Relaxed structures: LuMgNO

Biaxial strain was applied to LuMgNO in the (110) plane. Positive strain is tensile. Indices refer to the conventional cell of the ordered crystal (P4/mmm). The atoms and the rest of the lattice relaxed, so that the only stress is the imposed one.

LuMgNO (P4/mmm), relaxed in optB86b-vdW (VASP):
{"group": "P4/mmm", "cell": {"a": 3.262, "c": 4.476}, "sites": [["Lu", "1a", 0, 0, 0], ["Mg", "1d", 0.5, 0.5, 0.5], ["N", "1c", 0.5, 0.5, 0], ["O", "1b", 0, 0, 0.5]]}

LuMgNO (P4/mmm), relaxed in rSCAN (VASP):
{"group": "P4/mmm", "cell": {"a": 3.266, "c": 4.46}, "sites": [["Lu", "1a", 0, 0, 0], ["Mg", "1d", 0.5, 0.5, 0.5], ["N", "1c", 0.5, 0.5, 0], ["O", "1b", 0, 0, 0.5]]}

LuMgNO (P4/mmm), relaxed in rev-vdW-DF2 (CP2K):
{"group": "P4/mmm", "cell": {"a": 3.274, "c": 4.477}, "sites": [["Lu", "1a", 0, 0, 0], ["Mg", "1d", 0.5, 0.5, 0.5], ["N", "1c", 0.5, 0.5, 0], ["O", "1b", 0, 0, 0.5]]}

LuMgNO (P4/mmm), +1% biaxial strain in the (110) plane, relaxed in r2SCAN (our DFT code):
{"group": "Cmmm", "cell": {"a": 4.589, "b": 4.658, "c": 4.509}, "sites": [["Lu", "2a", 0, 0, 0], ["Mg", "2c", 0, 0.5, 0.5], ["N", "2b", 0, 0.5, 0], ["O", "2d", 0, 0, 0.5]]}

LuMgNO (P4/mmm), +1% biaxial strain in the (110) plane, relaxed in PBEsol (our DFT code):
{"group": "Cmmm", "cell": {"a": 4.572, "b": 4.64, "c": 4.499}, "sites": [["Lu", "2a", 0, 0, 0], ["Mg", "2c", 0, 0.5, 0.5], ["N", "2b", 0, 0.5, 0], ["O", "2d", 0, 0, 0.5]]}

LuMgNO (P4/mmm), +1% biaxial strain in the (110) plane, relaxed in rSCAN (VASP):
{"group": "Cmmm", "cell": {"a": 4.592, "b": 4.668, "c": 4.505}, "sites": [["Lu", "2a", 0, 0, 0], ["Mg", "2c", 0, 0.5, 0.5], ["N", "2b", 0, 0.5, 0], ["O", "2d", 0, 0, 0.5]]}

LuMgNO (P4/mmm), +1% biaxial strain in the (110) plane, relaxed in rev-vdW-DF2 (CP2K):
{"group": "Cmmm", "cell": {"a": 4.608, "b": 4.677, "c": 4.522}, "sites": [["Lu", "2a", 0, 0, 0], ["Mg", "2c", 0, 0.5, 0.5], ["N", "2b", 0, 0.5, 0], ["O", "2d", 0, 0, 0.5]]}

LuMgNO (P4/mmm), +2% biaxial strain in the (110) plane, relaxed in r2SCAN (our DFT code):
{"group": "Cmmm", "cell": {"a": 4.566, "b": 4.705, "c": 4.553}, "sites": [["Lu", "2a", 0, 0, 0], ["Mg", "2c", 0, 0.5, 0.5], ["N", "2b", 0, 0.5, 0], ["O", "2d", 0, 0, 0.5]]}

LuMgNO (P4/mmm), +2% biaxial strain in the (110) plane, relaxed in PBEsol (our DFT code):
{"group": "Cmmm", "cell": {"a": 4.551, "b": 4.686, "c": 4.543}, "sites": [["Lu", "2a", 0, 0, 0], ["Mg", "2c", 0, 0.5, 0.5], ["N", "2b", 0, 0.5, 0], ["O", "2d", 0, 0, 0.5]]}

LuMgNO (P4/mmm), +2% biaxial strain in the (110) plane, relaxed in rSCAN (VASP):
{"group": "Cmmm", "cell": {"a": 4.57, "b": 4.714, "c": 4.549}, "sites": [["Lu", "2a", 0, 0, 0], ["Mg", "2c", 0, 0.5, 0.5], ["N", "2b", 0, 0.5, 0], ["O", "2d", 0, 0, 0.5]]}

LuMgNO (P4/mmm), +2% biaxial strain in the (110) plane, relaxed in rev-vdW-DF2 (CP2K):
{"group": "Cmmm", "cell": {"a": 4.586, "b": 4.723, "c": 4.567}, "sites": [["Lu", "2a", 0, 0, 0], ["Mg", "2c", 0, 0.5, 0.5], ["N", "2b", 0, 0.5, 0], ["O", "2d", 0, 0, 0.5]]}

LuMgNO (P4/mmm), +3% biaxial strain in the (110) plane, relaxed in r2SCAN (our DFT code):
{"group": "Cmmm", "cell": {"a": 4.545, "b": 4.751, "c": 4.598}, "sites": [["Lu", "2a", 0, 0, 0], ["Mg", "2c", 0, 0.5, 0.5], ["N", "2b", 0, 0.5, 0], ["O", "2d", 0, 0, 0.5]]}

LuMgNO (P4/mmm), +3% biaxial strain in the (110) plane, relaxed in PBEsol (our DFT code):
{"group": "Cmmm", "cell": {"a": 4.531, "b": 4.732, "c": 4.588}, "sites": [["Lu", "2a", 0, 0, 0], ["Mg", "2c", 0, 0.5, 0.5], ["N", "2b", 0, 0.5, 0], ["O", "2d", 0, 0, 0.5]]}

LuMgNO (P4/mmm), +3% biaxial strain in the (110) plane, relaxed in optB86b-vdW (VASP):
{"group": "Cmmm", "cell": {"a": 4.551, "b": 4.752, "c": 4.61}, "sites": [["Lu", "2a", 0, 0, 0], ["Mg", "2c", 0, 0.5, 0.5], ["N", "2b", 0, 0.5, 0], ["O", "2d", 0, 0, 0.5]]}

LuMgNO (P4/mmm), +3% biaxial strain in the (110) plane, relaxed in rSCAN (VASP):
{"group": "Cmmm", "cell": {"a": 4.55, "b": 4.76, "c": 4.594}, "sites": [["Lu", "2a", 0, 0, 0], ["Mg", "2c", 0, 0.5, 0.5], ["N", "2b", 0, 0.5, 0], ["O", "2d", 0, 0, 0.5]]}

LuMgNO (P4/mmm), +3% biaxial strain in the (110) plane, relaxed in rev-vdW-DF2 (CP2K):
{"group": "Cmmm", "cell": {"a": 4.565, "b": 4.77, "c": 4.611}, "sites": [["Lu", "2a", 0, 0, 0], ["Mg", "2c", 0, 0.5, 0.5], ["N", "2b", 0, 0.5, 0], ["O", "2d", 0, 0, 0.5]]}

LuMgNO (P4/mmm), +3% biaxial strain in the (110) plane, other dimensions held, relaxed in r2SCAN (our DFT code):
{"group": "Cmmm", "cell": {"a": 4.612, "b": 4.751, "c": 4.598}, "sites": [["Lu", "2a", 0, 0, 0], ["Mg", "2c", 0, 0.5, 0.5], ["N", "2b", 0, 0.5, 0], ["O", "2d", 0, 0, 0.5]]}

LuMgNO (P4/mmm), +3% biaxial strain in the (110) plane, other dimensions held, relaxed in PBEsol (our DFT code):
{"group": "Cmmm", "cell": {"a": 4.594, "b": 4.732, "c": 4.588}, "sites": [["Lu", "2a", 0, 0, 0], ["Mg", "2c", 0, 0.5, 0.5], ["N", "2b", 0, 0.5, 0], ["O", "2d", 0, 0, 0.5]]}

LuMgNO (P4/mmm), +3% biaxial strain in the (110) plane, other dimensions held, relaxed in rSCAN (VASP):
{"group": "Cmmm", "cell": {"a": 4.622, "b": 4.76, "c": 4.594}, "sites": [["Lu", "2a", 0, 0, 0], ["Mg", "2c", 0, 0.5, 0.5], ["N", "2b", 0, 0.5, 0], ["O", "2d", 0, 0, 0.5]]}

LuMgNO (P4/mmm), +3% biaxial strain in the (110) plane, other dimensions held, relaxed in rev-vdW-DF2 (CP2K):
{"group": "Cmmm", "cell": {"a": 4.631, "b": 4.77, "c": 4.611}, "sites": [["Lu", "2a", 0, 0, 0], ["Mg", "2c", 0, 0.5, 0.5], ["N", "2b", 0, 0.5, 0], ["O", "2d", 0, 0, 0.5]]}
